Relaxed structures: InLiO

One point defect at a time was put into strained InLiO: O vacancy; Li vacancy; In vacancy. The perfect cell has 24 atoms. Its lattice was held, and the atoms relaxed.

InLiO (Cmmm), under -0.8% of biaxial strain in the (110) plane (on the ordered crystal's own axes), relaxed in LDA (VASP):
{"group": "Cmmm", "cell": {"a": 4.112, "b": 4.181, "c": 4.388}, "sites": [["In", "2b", 0, 0.5, 0], ["Li", "2d", 0, 0, 0.5], ["O", "2c", 0, 0.5, 0.5]]}

A neutral O vacancy in InLiO (Cmmm), under -0.8% of biaxial strain in the (110) plane (on the ordered crystal's own axes), 24-atom cell, relaxed in LDA (VASP):
{"group": "Immm", "cell": {"a": 8.223, "b": 8.362, "c": 8.775}, "sites": [["In", "4i", 0, 0, 0.2425], ["In", "4j", 0, 0.5, 0.2499], ["In", "8k", 0.25, 0.25, 0.25], ["Li", "4e", 0.2448, 0.5, 0.5], ["Li", "4f", 0.2279, 0.5, 0], ["Li", "4g", 0, 0.2575, 0], ["Li", "4h", 0, 0.275, 0.5], ["O", "2a", 0, 0, 0], ["O", "2b", 0, 0.5, 0.5], ["O", "2d", 0, 0.5, 0], ["O", "8n", 0.2397, 0.2389, 0.5]]}

A neutral Li vacancy in InLiO (Cmmm), under -0.8% of biaxial strain in the (110) plane (on the ordered crystal's own axes), 24-atom cell, relaxed in LDA (VASP):
{"group": "Immm", "cell": {"a": 8.223, "b": 8.362, "c": 8.775}, "sites": [["In", "8l", 0, 0.21, 0.2488], ["In", "8m", 0.2021, 0.5, 0.2375], ["Li", "2a", 0, 0, 0], ["Li", "2b", 0, 0.5, 0.5], ["Li", "2c", 0, 0, 0.5], ["Li", "8n", 0.2486, 0.2603, 0.5], ["O", "4e", 0.2359, 0.5, 0.5], ["O", "4f", 0.2412, 0, 0.5], ["O", "4g", 0, 0.2266, 0], ["O", "4h", 0, 0.2437, 0.5]]}

A neutral In vacancy in InLiO (Cmmm), under -0.8% of biaxial strain in the (110) plane (on the ordered crystal's own axes), 24-atom cell, relaxed in LDA (VASP):
{"group": "Imm2", "cell": {"a": 8.223, "b": 8.775, "c": 8.362}, "sites": [["In", "2a", 0, 0, 0.5015], ["In", "2b", 0, 0.5, 0.5301], ["In", "2b", 0, 0.5, 0.9066], ["In", "4c", 0.1871, 0, 0.8337], ["In", "4c", 0.1941, 0, 0.2106], ["Li", "4d", 0, 0.2432, 0.7382], ["Li", "4d", 0, 0.2857, 0.238], ["Li", "8e", 0.2434, 0.2706, 0.0076], ["O", "4d", 0, 0.2513, 0.5001], ["O", "4d", 0, 0.289, 0.9996], ["O", "8e", 0.2485, 0.2819, 0.2473]]}
